V4Se5S3 (Cm)

This crystal was modelled from TaSe2 (R-3m) by replacing Ta by V, then replacing 37.5% of the Se by S in an ordered pattern.

r2SCAN+D3(BJ): meta-GGA DFT (our DFT code), gave the structure
rVV10: plane-wave DFT (our DFT code), relaxed for itself

Computing times, on virtual CPUs of a shared AMD EPYC server
Method | k-points | One run
r2SCAN+D3(BJ) (our DFT code) | 5×5×5 | 2.6 min on 2 CPUs
rVV10 (our DFT code) | 5×5×5 | 3.2 min on 1 CPU
HSE06+D3(BJ) (our DFT code) | 5×5×5 | 3.4 min on 12 CPUs
HSE06+D3(BJ) (VASP) | 3×3×3 | not given
PBEsol+DMFT (w2dynamics) | 6×6×6 | not given
One run is the wall time to compute the 12-atom cell from scratch, at fixed geometry with those k-points, plus any analysis of its bands, orbitals and charges, which differs between methods. DMFT's k-points and times are for primitive cells, which can have fewer atoms, and one run covers its bands and all the iterations of its loop.

r2SCAN+D3(BJ) tends to overstate a metal's moments. The formation energy's elemental references include the S8 molecule. Bulk V4Se5S3 was computed with parallel spins. At its relaxed geometry under rVV10, the lower of two antiparallel starts ends within 15 meV per magnetic atom, so the true order is left open. That test may not hold for r2SCAN+D3(BJ), which finds much larger moments. A review of the runs doubts the volume per atom from HSE06+D3(BJ) (our DFT code), as the cell may not be fully relaxed.

data_V4Se5S3
_symmetry_space_group_name_H-M 'Cm'
_symmetry_Int_Tables_number 8
_cell_length_a 11.539
_cell_length_b 6.68
_cell_length_c 7.288
_cell_angle_alpha 90
_cell_angle_beta 122.85
_cell_angle_gamma 90
loop_
_atom_site_label
_atom_site_fract_x
_atom_site_fract_y
_atom_site_fract_z
Se1 0.4969 0.253 0.7465
S1 0.2576 0 0.7836
S2 0.7507 0 0.7565
Se2 0.0062 0.2514 0.2574
S3 0.7441 0 0.2296
Se3 0.2481 0 0.2367
V1 0.2538 0.2704 0.9986
V2 0.9883 0 0.9995
V3 0.4974 0 0.9892

At 0 K, r2SCAN+D3(BJ) finds no imaginary vibration at the zone centre. Its r2SCAN+D3(BJ) energy of mixing from VSe2 and VS2 in the R-3m structure is −5 meV/atom.

Property | r2SCAN+D3(BJ) | rVV10
Formation energy (eV/atom) | −0.929 | −0.763
Spin moment per atom (μB) | 0.35 | 0.24
Volume per atom (Å³) | 19.66 | 20.01
Bulk modulus (GPa) | n/a | 37

It has no band gap in r2SCAN+D3(BJ), and the states at the Fermi level are mainly V d. VdW-DF2 in the program VASP disagrees on the volume per atom, giving 22.52 Å³. Dynamical mean-field theory (PBEsol+DMFT in w2dynamics; U = 4.9 eV and J = 0.64 eV on V d; a static U of 3 eV on S p and 3 eV on Se p) describes the paramagnet at 600 K. Such results depend on U and J, and some true Mott insulators stay metals. The paramagnet is a Fermi liquid. It has a mass enhancement of 1.6 and no large unscreened d moment.